Relaxed structures: GeSi3O8

In GeSi3O8, every Ge atom was replaced by Ti or Sn. Each began in the structure of GeSi3O8, and the atoms and the lattice relaxed within its symmetry.

TiSi3O8 (P3m1), held on the lattice of GeSi3O8, relaxed in PBEsol (VASP):
{"group": "P3m1", "cell": {"a": 5.34, "c": 8.743}, "sites": [["O", "1b", "1/3", "2/3", 0.2701], ["O", "1c", "2/3", "1/3", 0.7419], ["O", "3d", 0.5, 0, 0.5069], ["O", "3d", 0.5066, 0.0132, 0.9881], ["Si", "1b", "1/3", "2/3", 0.4529], ["Si", "1c", "2/3", "1/3", 0.5601], ["Si", "1c", "2/3", "1/3", 0.9225], ["Ti", "1b", "1/3", "2/3", 0.0675]]}
